Relaxed structures: CoGa2

In CoGa2, one Co atom in 12 was replaced by Fe or Ni. All runs used one cell of 36 atoms, in which the atoms and the lattice relaxed.

Fe substituting for Co in CoGa2 (Fddd), 1 in 12, spin-polarized, relaxed in r2SCAN:
36
Lattice="7.222 4.511 0 7.0527 -4.2353 0 0.0847 4.3731 -8.1319" pbc="T T T"
Ga 11.909 3.237 -8.068
Ga 7.293 5.877 -8.068
Ga 7.125 0.111 -6.511
Ga 4.855 4.492 -6.511
Ga 9.601 4.557 -6.448
Co 5.99 2.301 -6.218
Co 10.724 2.392 -6.189
Co 8.479 6.722 -6.189
Co 2.464 4.419 -6.009
Co 7.234 4.518 -6.001
Co 11.968 4.596 -6.001
Ga 3.626 2.266 -5.749
Ga 8.354 2.336 -5.749
Ga 6.075 6.675 -5.565
Ga 8.367 -0.668 -4.077
Ga 5.877 0.958 -4.102
Ga 10.666 1.036 -4.077
Ga 6.103 3.645 -4.102
Ga 10.811 3.704 -4.049
Ga 8.391 5.41 -4.049
Ga 5.905 -2.072 -2.644
Ga 3.571 2.183 -2.445
Ga 8.41 2.42 -2.445
Co 2.379 0.046 -2.106
Co 11.928 0.146 -2.072
Co 7.105 0.221 -2.072
Co 8.27 -1.949 -1.968
Fe 5.99 2.301 -1.994
Co 10.763 2.316 -1.968
Ga 9.516 0.184 -1.651
Ga 4.717 -0.023 -1.539
Ga 7.264 4.626 -1.539
Ga 2.313 -1.291 -0.014
Ga 7.029 -1.183 -0.019
Ga 2.445 1.383 -0.014
Ga 12.004 1.551 -0.019

Ni substituting for Co in CoGa2 (Fddd), 1 in 12, relaxed in r2SCAN:
36
Lattice="7.1167 4.4294 0 7.0711 -4.3552 0 0.0228 4.3923 -8.1047" pbc="T T T"
Ga 11.789 3.138 -8.097
Ga 7.173 5.746 -8.097
Ga 7.094 0.034 -6.49
Ga 4.752 4.42 -6.49
Ga 9.481 4.442 -6.442
Co 5.923 2.227 -6.163
Co 10.654 2.25 -6.166
Co 8.309 6.633 -6.166
Co 2.387 4.405 -5.993
Co 7.12 4.427 -5.982
Co 11.843 4.456 -5.982
Ga 3.559 2.222 -5.685
Ga 8.287 2.232 -5.685
Ga 5.946 6.619 -5.698
Ga 8.28 -0.805 -4.053
Ga 5.919 0.877 -4.064
Ga 10.637 0.904 -4.053
Ga 5.927 3.577 -4.064
Ga 10.685 3.576 -4.043
Ga 8.278 5.307 -4.043
Ga 5.9 -2.165 -2.431
Ga 3.541 2.2 -2.441
Ga 8.305 2.254 -2.441
Co 2.365 0.012 -2.111
Co 11.836 0.034 -2.098
Co 7.081 0.065 -2.098
Co 8.26 -2.128 -1.947
Ni 5.923 2.227 -1.938
Co 10.657 2.227 -1.947
Ga 4.714 -0.006 -1.612
Ga 9.458 0.049 -1.637
Ga 7.132 4.46 -1.612
Ga 2.338 -1.324 -0.007
Ga 7.068 -1.3 0
Ga 2.391 1.348 -0.007
Ga 11.849 1.399 0
